Relaxed structures: LaBi2O4I

In LaBi2O4I, every Bi atom was replaced by As or Y. Each began in the structure of LaBi2O4I, and the atoms and the lattice relaxed within its symmetry.

LaBi2O4I (P4/mmm), relaxed in r2SCAN (VASP):
{"group": "P4/mmm", "cell": {"a": 4.011, "c": 9.775}, "sites": [["Bi", "2h", 0.5, 0.5, 0.2613], ["I", "1b", 0, 0, 0.5], ["La", "1a", 0, 0, 0], ["O", "4i", 0, 0.5, 0.1537]]}

LaBi2O4I (P4/mmm), relaxed in PBEsol (VASP):
{"group": "P4/mmm", "cell": {"a": 3.986, "c": 9.584}, "sites": [["Bi", "2h", 0.5, 0.5, 0.2657], ["I", "1b", 0, 0, 0.5], ["La", "1a", 0, 0, 0], ["O", "4i", 0, 0.5, 0.1551]]}

LaBi2O4I (P4/mmm), relaxed in BEEF-vdW (VASP):
{"group": "P4/mmm", "cell": {"a": 4.063, "c": 9.922}, "sites": [["Bi", "2h", 0.5, 0.5, 0.2595], ["I", "1b", 0, 0, 0.5], ["La", "1a", 0, 0, 0], ["O", "4i", 0, 0.5, 0.1521]]}

LaBi2O4I (P4/mmm), relaxed in MS2 (VASP):
{"group": "P4/mmm", "cell": {"a": 4.001, "c": 9.651}, "sites": [["Bi", "2h", 0.5, 0.5, 0.2643], ["I", "1b", 0, 0, 0.5], ["La", "1a", 0, 0, 0], ["O", "4i", 0, 0.5, 0.1548]]}

LaAs2O4I (P4/mmm), unstable to distortion according to a learned potential, relaxed in PBEsol (VASP):
{"group": "P4/mmm", "cell": {"a": 3.747, "c": 9.155}, "sites": [["As", "2h", 0.5, 0.5, 0.2655], ["I", "1b", 0, 0, 0.5], ["La", "1a", 0, 0, 0], ["O", "4i", 0, 0.5, 0.1712]]}

LaY2O4I (P4/mmm), unstable to distortion according to a learned potential, relaxed in PBEsol (VASP):
{"group": "P4/mmm", "cell": {"a": 3.985, "c": 9.317}, "sites": [["I", "1b", 0, 0, 0.5], ["La", "1a", 0, 0, 0], ["O", "4i", 0, 0.5, 0.1596], ["Y", "2h", 0.5, 0.5, 0.2524]]}

LaY2O4I (P4/mmm), unstable to distortion according to a learned potential, relaxed in BEEF-vdW (VASP):
{"group": "P4/mmm", "cell": {"a": 4.058, "c": 9.616}, "sites": [["I", "1b", 0, 0, 0.5], ["La", "1a", 0, 0, 0], ["O", "4i", 0, 0.5, 0.1576], ["Y", "2h", 0.5, 0.5, 0.247]]}

LaY2O4I (P4/mmm), unstable to distortion according to a learned potential, relaxed in MS2 (VASP):
{"group": "P4/mmm", "cell": {"a": 4.009, "c": 9.421}, "sites": [["I", "1b", 0, 0, 0.5], ["La", "1a", 0, 0, 0], ["O", "4i", 0, 0.5, 0.1586], ["Y", "2h", 0.5, 0.5, 0.2498]]}

LaY2O4I (P4/mmm), held on the lattice of LaBi2O4I, relaxed in r2SCAN (VASP):
{"group": "P4/mmm", "cell": {"a": 4.011, "c": 9.774}, "sites": [["I", "1b", 0, 0, 0.5], ["La", "1a", 0, 0, 0], ["O", "4i", 0, 0.5, 0.1553], ["Y", "2h", 0.5, 0.5, 0.2445]]}

LaY2O4I (P4/mmm), held on the lattice of LaBi2O4I, relaxed in PBEsol (VASP):
{"group": "P4/mmm", "cell": {"a": 3.986, "c": 9.583}, "sites": [["I", "1b", 0, 0, 0.5], ["La", "1a", 0, 0, 0], ["O", "4i", 0, 0.5, 0.1564], ["Y", "2h", 0.5, 0.5, 0.2474]]}
